Relaxed structures: Ga3AlN4

A uniaxial stress strained Ga3AlN4 along [100]. Positive strain is tensile. Indices refer to the conventional cell of the ordered crystal (Pmc21). On the hexagonal axes of the simpler crystal in which Al and Ga aren't told apart, [100] is of the type <11-20>. The atoms and the rest of the lattice relaxed, so that the only stress is the imposed one.

Ga3AlN4 (Pmc21), relaxed in PBE (VASP):
{"group": "Pmc2_1", "cell": {"a": 3.195, "b": 11.064, "c": 5.194}, "sites": [["Al", "2a", 0, 0.1658, 0.0021], ["Ga", "2a", 0, 0.3319, 0.5005], ["Ga", "2b", 0.5, 0.0823, 0.501], ["Ga", "2b", 0.5, 0.4148, 0.0011], ["N", "2a", 0, 0.1651, 0.634], ["N", "2a", 0, 0.3281, 0.1211], ["N", "2b", 0.5, 0.0877, 0.1181], ["N", "2b", 0.5, 0.4172, 0.6221]]}

Ga3AlN4 (Pmc21), -3% uniaxial strain along [100], relaxed in PBE (VASP):
{"group": "Pmc2_1", "cell": {"a": 3.099, "b": 11.164, "c": 5.218}, "sites": [["Al", "2a", 0, 0.1662, 0.0011], ["Ga", "2a", 0, 0.3313, 0.4991], ["Ga", "2b", 0.5, 0.0817, 0.4999], ["Ga", "2b", 0.5, 0.4154, 0.9996], ["N", "2a", 0, 0.1671, 0.6353], ["N", "2a", 0, 0.3263, 0.1222], ["N", "2b", 0.5, 0.0858, 0.1196], ["N", "2b", 0.5, 0.4191, 0.6233]]}

Ga3AlN4 (Pmc21), -1.5% uniaxial strain along [100], relaxed in PBE (VASP):
{"group": "Pmc2_1", "cell": {"a": 3.147, "b": 11.115, "c": 5.206}, "sites": [["Al", "2a", 0, 0.166, 0.0016], ["Ga", "2a", 0, 0.3316, 0.4998], ["Ga", "2b", 0.5, 0.082, 0.5005], ["Ga", "2b", 0.5, 0.4151, 0.0004], ["N", "2a", 0, 0.1661, 0.6346], ["N", "2a", 0, 0.3272, 0.1216], ["N", "2b", 0.5, 0.0867, 0.1189], ["N", "2b", 0.5, 0.4182, 0.6227]]}

Ga3AlN4 (Pmc21), +1.5% uniaxial strain along [100], relaxed in PBE (VASP):
{"group": "Pmc2_1", "cell": {"a": 3.243, "b": 11.013, "c": 5.181}, "sites": [["Al", "2a", 0, 0.1656, 0.0026], ["Ga", "2a", 0, 0.3322, 0.5012], ["Ga", "2b", 0.5, 0.0825, 0.5015], ["Ga", "2b", 0.5, 0.4145, 0.0018], ["N", "2a", 0, 0.1642, 0.6334], ["N", "2a", 0, 0.329, 0.1206], ["N", "2b", 0.5, 0.0887, 0.1174], ["N", "2b", 0.5, 0.4163, 0.6215]]}

Ga3AlN4 (Pmc21), +3% uniaxial strain along [100], relaxed in PBE (VASP):
{"group": "Pmc2_1", "cell": {"a": 3.291, "b": 10.961, "c": 5.169}, "sites": [["Al", "2a", 0, 0.1655, 0.0031], ["Ga", "2a", 0, 0.3324, 0.5019], ["Ga", "2b", 0.5, 0.0827, 0.502], ["Ga", "2b", 0.5, 0.4143, 0.0024], ["N", "2a", 0, 0.1632, 0.6328], ["N", "2a", 0, 0.3299, 0.1201], ["N", "2b", 0.5, 0.0897, 0.1168], ["N", "2b", 0.5, 0.4153, 0.621]]}

Ga3AlN4 (Pmc21), +3% uniaxial strain along [100], other dimensions held, relaxed in PBE (VASP):
{"group": "Pmc2_1", "cell": {"a": 3.291, "b": 11.064, "c": 5.194}, "sites": [["Al", "2a", 0, 0.1656, 0.003], ["Ga", "2a", 0, 0.3323, 0.5018], ["Ga", "2b", 0.5, 0.0826, 0.502], ["Ga", "2b", 0.5, 0.4144, 0.0023], ["N", "2a", 0, 0.1638, 0.6329], ["N", "2a", 0, 0.3294, 0.1201], ["N", "2b", 0.5, 0.0892, 0.1169], ["N", "2b", 0.5, 0.4158, 0.6211]]}
